Relaxed structures: AuSbAsI

In AuSbAsI, every I atom was replaced by Cl or Br. Each began in the structure of AuSbAsI, and the atoms and the lattice relaxed within its symmetry.

AuSbAsBr (R3m), held on the lattice of AuSbAsI, relaxed in PBEsol (VASP):
{"group": "R3m", "cell": {"a": 3.941, "c": 23.376}, "sites": [["As", "3a", 0, 0, 0.8386], ["Au", "3a", 0, 0, 0.5583], ["Br", "3a", 0, 0, 0.3887], ["Sb", "3a", 0, 0, 0.9644]]}
